Relaxed structures: Ru6GeAs

In Ru6GeAs, every Ru atom was replaced by Fe, Os or Ir. Each began in the structure of Ru6GeAs, and the atoms and the lattice relaxed within its symmetry.

Fe6GeAs (R-3m), held on the lattice of Ru6GeAs, spin-polarized, relaxed in PBEsol (VASP):
{"group": "R-3m", "cell": {"a": 4.256, "c": 21.159}, "sites": [["As", "3b", 0, 0, 0.5], ["Fe", "6c", 0, 0, 0.1258], ["Fe", "6c", 0, 0, 0.2528], ["Fe", "6c", 0, 0, 0.3754], ["Ge", "3a", 0, 0, 0]]}
